Fe6Co6PtNi (P4mm)

The starting structure is that of CoFe (Pm-3m), with 1/7 of the Fe replaced by Pt and 1/7 of the Co replaced by Ni in one ordered arrangement.

How was it computed?
The DFT code relaxed the cell in PBE, with the DFT code's soft PAW datasets, plane waves to 420 eV, Gaussian smearing of 0.1 eV. That geometry also served for r2SCAN. A copy was also relaxed with the machine-learned potential PET-OMat-S.

Computing times, on virtual CPUs of a shared Intel Xeon (Granite Rapids) server
Method | k-points | One run
PBE | 11×11×2 | 84 s on 16 CPUs
r2SCAN | 11×11×2 | 6.2 min on 12 CPUs
PET-OMat-S | n/a | under 1 s on 1 CPU
One run is the wall time to compute the 14-atom cell from scratch, at fixed geometry with those k-points, plus any analysis of its bands, orbitals and charges, which differs between methods.

The density of states is a broadened average over interpolated bands, and can be 20% or more from the value at the Fermi level itself. The spins were started parallel, and another order may lie lower. The k-mesh alone can make changes of about 3% in the density of states, so its trend here is hardly resolved.

Where are the atoms?
Tetragonal, P4mm (No. 99), with a = 2.853 Å, c = 20.294 Å
Fe 1a (0, 0, 0.0043), 1a (0, 0, 0.1450), 1a (0, 0, 0.2838), 1a (0, 0, 0.4237), 1a (0, 0, 0.5639), 1a (0, 0, 0.8650)
Co 1b (1/2, 1/2, 0.2135), 1b (1/2, 1/2, 0.3534), 1b (1/2, 1/2, 0.4924), 1b (1/2, 1/2, 0.6287), 1b (1/2, 1/2, 0.8001), 1b (1/2, 1/2, 0.9368)
Ni 1b (1/2, 1/2, 0.0750)
Pt 1a (0, 0, 0.7145)

What is known of its stability?
At 0 K, PET-OMat-S finds it unstable, with imaginary vibration in a supercell of 56 atoms (down to 66i cm⁻¹).

What does the calculation predict?
Property | PBE | PET-OMat-S | r2SCAN
Formation energy (eV/atom) | −0.042 | −0.037 | n/a
Spin moment per atom (μB) | 2.01 | n/a | 2.15
Volume per atom (Å³) | 11.80 | 11.74 | n/a
Bulk modulus (GPa) | n/a | 173 | n/a
Density of states within 0.4 eV of E_F (states/eV per atom) | 0.85 | n/a | 0.54

It has no band gap in PBE, and the states at the Fermi level are mainly Fe d and Co d.